Crystal record: BeZn3TeS3 (Amm2)

This crystal was derived from BeHg3Te4 (Amm2; itself made from HgTe by substitution) by replacing 75% of the Te by S in an ordered pattern, then replacing Hg by Zn.

VASP relaxed the cell in HSE06, with PBE PAW potentials (Be, S, Zn, Te_GW), a 450 eV cutoff, Gaussian smearing of 0.02 eV, 25% exact exchange screened at 0.2 1/Å, and energies, forces and stresses corrected to twice the k-points along each axis by r2SCAN's change. A copy was also relaxed with r2SCAN (VASP) and the machine-learned potential PET-OMAD-S+D3(BJ).

Computing times, on virtual CPUs of a shared Intel Xeon server
Method | k-points | One run
HSE06 (VASP) | 3×2×2 | 5.3 min on 1 CPU
r2SCAN (VASP) | 6×4×4 | 8.3 min on 1 CPU
PBEsol0 (VASP) | 4×2×2 | 1.9 min on 4 CPUs
PET-OMAD-S+D3(BJ) | n/a | under 1 s on 1 CPU
One run is the wall time to compute the 8-atom cell from scratch, at fixed geometry with those k-points, plus any analysis of its bands, orbitals and charges, which differs between methods. Semilocal runs correct the energies, forces and stresses of HSE06 (VASP) for a coarse k-mesh, and a single run's time leaves them out.

Spin-orbit coupling is left out of the properties listed below, though the crystal holds Te. The formation energy's elemental references include the S8 molecule. Optical values are for the mean permittivity over polarisations, from direct transitions, broadened by 0.1 eV or more, and lack excitons, local fields and phonons. They have a k-mesh of their own (10×8×8), which can leave them a few per cent off. For HSE06 they come from its own bands, often on a coarser mesh. The onset of absorption is not the band gap. In tests on known crystals, it was typically 23% too low in PBEsol and 8% too low in r2SCAN, but 9% too high with the hybrid HSE06. The HSE06 k-mesh is coarse, which can put its gap about 0.1 eV off.

{"space_group": "Amm2 (No. 38)", "abc_angstrom": [3.884, 7.701, 10.968], "angles": [90, 90, 90], "sites": [["Be", "2b", 0.5, 0, 0.017], ["S", "4e", 0.5, 0.2343, 0.1184], ["Te", "2a", 0, 0, 0.8861], ["S", "2a", 0, 0, 0.3777], ["Zn", "4d", 0, 0.2341, 0.2416], ["Zn", "2b", 0.5, 0, 0.4992]]}

At 0 K, PBEsol in the program VASP finds no imaginary vibration at the zone centre.

Band gap (eV): HSE06 gives 2.48, r2SCAN gives 1.94
Formation energy (eV/atom): HSE06 gives −0.842, r2SCAN gives −0.860, PET-OMAD-S+D3(BJ) gives −0.741
Volume per atom (Å³): HSE06 gives 20.50, r2SCAN gives 20.25, PET-OMAD-S+D3(BJ) gives 19.24
Onset of strong absorption (10 per μm), in eV: HSE06 gives 4.31, r2SCAN gives 3.81

In HSE06 the gap is direct; the valence edge is mainly Te p; the conduction edge is mainly Zn s and S s.